Relaxed structures: Mg5ZnS6

A uniaxial stress strained Mg5ZnS6 along [100]. Positive strain is tensile. Indices refer to the conventional cell of the ordered crystal (C2/m). On the cubic axes of the simpler crystal in which Mg and Zn aren't told apart, [100] is of the type <552>. The atoms and the rest of the lattice relaxed, so that the only stress is the imposed one.

Mg5ZnS6 (C2/m), relaxed in WC (SIESTA):
{"group": "C2/m", "cell": {"a": 19.055, "b": 3.67, "c": 6.357, "beta": 109.43}, "sites": [["Mg", "2a", 0, 0, 0], ["Mg", "4i", 0.1656, 0.5, 0.3333], ["Mg", "4i", 0.1664, 0, 0.8328], ["S", "4i", 0.0805, 0, 0.4193], ["S", "4i", 0.0824, 0.5, 0.9123], ["S", "4i", 0.2496, 0, 0.2509], ["Zn", "2d", 0, 0.5, 0.5]]}

Mg5ZnS6 (C2/m), -2% uniaxial strain along [100], relaxed in r2SCAN (VASP):
{"group": "C2/m", "cell": {"a": 18.621, "b": 3.67, "c": 6.353, "beta": 108.96}, "sites": [["Mg", "2a", 0, 0, 0], ["Mg", "4i", 0.1662, 0, 0.8329], ["Mg", "4i", 0.1663, 0.5, 0.334], ["S", "4i", 0.0812, 0, 0.4191], ["S", "4i", 0.0831, 0.5, 0.9158], ["S", "4i", 0.2499, 0, 0.2509], ["Zn", "2d", 0, 0.5, 0.5]]}

Mg5ZnS6 (C2/m), -2% uniaxial strain along [100], relaxed in PBEsol (VASP):
{"group": "C2/m", "cell": {"a": 18.543, "b": 3.661, "c": 6.328, "beta": 109.01}, "sites": [["Mg", "2a", 0, 0, 0], ["Mg", "4i", 0.1659, 0.5, 0.3338], ["Mg", "4i", 0.1663, 0, 0.8329], ["S", "4i", 0.0806, 0, 0.4196], ["S", "4i", 0.0828, 0.5, 0.9143], ["S", "4i", 0.2498, 0, 0.2511], ["Zn", "2d", 0, 0.5, 0.5]]}

Mg5ZnS6 (C2/m), -2% uniaxial strain along [100], relaxed in WC (SIESTA):
{"group": "C2/m", "cell": {"a": 18.674, "b": 3.689, "c": 6.369, "beta": 109.08}, "sites": [["Mg", "2a", 0, 0, 0], ["Mg", "4i", 0.1656, 0.5, 0.3335], ["Mg", "4i", 0.1665, 0, 0.8328], ["S", "4i", 0.0805, 0, 0.4195], ["S", "4i", 0.0825, 0.5, 0.9126], ["S", "4i", 0.2496, 0, 0.251], ["Zn", "2d", 0, 0.5, 0.5]]}

Mg5ZnS6 (C2/m), -1% uniaxial strain along [100], relaxed in r2SCAN (VASP):
{"group": "C2/m", "cell": {"a": 18.812, "b": 3.663, "c": 6.344, "beta": 109.18}, "sites": [["Mg", "2a", 0, 0, 0], ["Mg", "4i", 0.1662, 0, 0.8328], ["Mg", "4i", 0.1663, 0.5, 0.3339], ["S", "4i", 0.0812, 0, 0.4188], ["S", "4i", 0.0829, 0.5, 0.9152], ["S", "4i", 0.2499, 0, 0.2507], ["Zn", "2d", 0, 0.5, 0.5]]}

Mg5ZnS6 (C2/m), -1% uniaxial strain along [100], relaxed in PBEsol (VASP):
{"group": "C2/m", "cell": {"a": 18.732, "b": 3.652, "c": 6.32, "beta": 109.2}, "sites": [["Mg", "2a", 0, 0, 0], ["Mg", "4i", 0.1659, 0.5, 0.3337], ["Mg", "4i", 0.1663, 0, 0.8328], ["S", "4i", 0.0806, 0, 0.4194], ["S", "4i", 0.0827, 0.5, 0.9138], ["S", "4i", 0.2498, 0, 0.251], ["Zn", "2d", 0, 0.5, 0.5]]}

Mg5ZnS6 (C2/m), -1% uniaxial strain along [100], relaxed in WC (SIESTA):
{"group": "C2/m", "cell": {"a": 18.865, "b": 3.679, "c": 6.363, "beta": 109.25}, "sites": [["Mg", "2a", 0, 0, 0], ["Mg", "4i", 0.1656, 0.5, 0.3333], ["Mg", "4i", 0.1664, 0, 0.8327], ["S", "4i", 0.0805, 0, 0.4194], ["S", "4i", 0.0825, 0.5, 0.9125], ["S", "4i", 0.2496, 0, 0.251], ["Zn", "2d", 0, 0.5, 0.5]]}

Mg5ZnS6 (C2/m), +1% uniaxial strain along [100], relaxed in r2SCAN (VASP):
{"group": "C2/m", "cell": {"a": 19.099, "b": 3.652, "c": 6.329, "beta": 108.91}, "sites": [["Mg", "2a", 0, 0, 0], ["Mg", "4i", 0.1661, 0, 0.4998], ["Mg", "4i", 0.1663, 0.5, 0.999], ["S", "4i", 0.0815, 0, 0.7447], ["S", "4i", 0.0826, 0.5, 0.2519], ["S", "4i", 0.2498, 0, 0.2492], ["Zn", "2d", 0, 0.5, 0.5]]}

Mg5ZnS6 (C2/m), +1% uniaxial strain along [100], relaxed in PBEsol (VASP):
{"group": "C2/m", "cell": {"a": 19.031, "b": 3.636, "c": 6.307, "beta": 108.97}, "sites": [["Mg", "2a", 0, 0, 0], ["Mg", "4i", 0.1659, 0.5, 0.9984], ["Mg", "4i", 0.1663, 0, 0.4999], ["S", "4i", 0.0807, 0, 0.7425], ["S", "4i", 0.0825, 0.5, 0.2525], ["S", "4i", 0.2497, 0, 0.2487], ["Zn", "2d", 0, 0.5, 0.5]]}

Mg5ZnS6 (C2/m), +1% uniaxial strain along [100], relaxed in WC (SIESTA):
{"group": "C2/m", "cell": {"a": 19.168, "b": 3.661, "c": 6.352, "beta": 108.98}, "sites": [["Mg", "2a", 0, 0, 0], ["Mg", "4i", 0.1657, 0.5, 0.9982], ["Mg", "4i", 0.1664, 0, 0.5], ["S", "4i", 0.0805, 0, 0.7418], ["S", "4i", 0.0824, 0.5, 0.2529], ["S", "4i", 0.2496, 0, 0.2484], ["Zn", "2d", 0, 0.5, 0.5]]}

Mg5ZnS6 (C2/m), +2% uniaxial strain along [100], relaxed in r2SCAN (VASP):
{"group": "C2/m", "cell": {"a": 19.179, "b": 3.648, "c": 6.323, "beta": 108.27}, "sites": [["Mg", "2a", 0, 0, 0], ["Mg", "4i", 0.1661, 0, 0.5001], ["Mg", "4i", 0.1663, 0.5, 0.9992], ["S", "4i", 0.0817, 0, 0.7457], ["S", "4i", 0.0824, 0.5, 0.2528], ["S", "4i", 0.2496, 0, 0.2492], ["Zn", "2d", 0, 0.5, 0.5]]}

Mg5ZnS6 (C2/m), +2% uniaxial strain along [100], relaxed in PBEsol (VASP):
{"group": "C2/m", "cell": {"a": 19.119, "b": 3.63, "c": 6.302, "beta": 108.37}, "sites": [["Mg", "2a", 0, 0, 0], ["Mg", "4i", 0.1659, 0.5, 0.9986], ["Mg", "4i", 0.1663, 0, 0.5001], ["S", "4i", 0.0809, 0, 0.7432], ["S", "4i", 0.0823, 0.5, 0.2532], ["S", "4i", 0.2496, 0, 0.2487], ["Zn", "2d", 0, 0.5, 0.5]]}

Mg5ZnS6 (C2/m), +2% uniaxial strain along [100], relaxed in WC (SIESTA):
{"group": "C2/m", "cell": {"a": 19.266, "b": 3.653, "c": 6.348, "beta": 108.42}, "sites": [["Mg", "2a", 0, 0, 0], ["Mg", "4i", 0.1656, 0.5, 0.9981], ["Mg", "4i", 0.1664, 0, 0.4999], ["S", "4i", 0.0805, 0, 0.7419], ["S", "4i", 0.0823, 0.5, 0.2531], ["S", "4i", 0.2496, 0, 0.2485], ["Zn", "2d", 0, 0.5, 0.5]]}

Mg5ZnS6 (C2/m), +2% uniaxial strain along [100], other dimensions held, relaxed in r2SCAN (VASP):
{"group": "C2/m", "cell": {"a": 19.244, "b": 3.658, "c": 6.354, "beta": 108.62}, "sites": [["Mg", "2a", 0, 0, 0], ["Mg", "4i", 0.1661, 0, 0.4998], ["Mg", "4i", 0.1664, 0.5, 0.9991], ["S", "4i", 0.0815, 0, 0.7448], ["S", "4i", 0.0826, 0.5, 0.2521], ["S", "4i", 0.2497, 0, 0.2492], ["Zn", "2d", 0, 0.5, 0.5]]}

Mg5ZnS6 (C2/m), +2% uniaxial strain along [100], other dimensions held, relaxed in PBEsol (VASP):
{"group": "C2/m", "cell": {"a": 19.168, "b": 3.644, "c": 6.327, "beta": 108.64}, "sites": [["Mg", "2a", 0, 0, 0], ["Mg", "4i", 0.166, 0.5, 0.9985], ["Mg", "4i", 0.1662, 0, 0.4999], ["S", "4i", 0.0807, 0, 0.7427], ["S", "4i", 0.0824, 0.5, 0.2528], ["S", "4i", 0.2497, 0, 0.2487], ["Zn", "2d", 0, 0.5, 0.5]]}

Mg5ZnS6 (C2/m), +2% uniaxial strain along [100], other dimensions held, relaxed in WC (SIESTA):
{"group": "C2/m", "cell": {"a": 19.3, "b": 3.67, "c": 6.37, "beta": 108.62}, "sites": [["Mg", "2a", 0, 0, 0], ["Mg", "4i", 0.1656, 0.5, 0.998], ["Mg", "4i", 0.1664, 0, 0.4999], ["S", "4i", 0.0804, 0, 0.7416], ["S", "4i", 0.0823, 0.5, 0.253], ["S", "4i", 0.2496, 0, 0.2484], ["Zn", "2d", 0, 0.5, 0.5]]}
